Relaxed structures: AuCdSb

In AuCdSb, a fraction x of the Au atoms was replaced by Ag. Every composition used one cell of 12 atoms with 4 of these sites, and the atoms and the lattice relaxed.

AgAuCd2Sb2 (P-4m2), relaxed in PBE (VASP):
{"group": "P-4m2", "cell": {"a": 4.72, "c": 6.694}, "sites": [["Ag", "1d", 0, 0, 0.5], ["Au", "1b", 0.5, 0.5, 0], ["Cd", "2g", 0, 0.5, 0.7515], ["Sb", "2g", 0, 0.5, 0.2515]]}

AgCdSb (F-43m), relaxed in PBE (VASP):
{"group": "F-43m", "cell": {"a": 6.688}, "sites": [["Ag", "4d", 0.25, 0.25, 0.75], ["Cd", "4b", 0, 0, 0.5], ["Sb", "4a", 0, 0, 0]]}
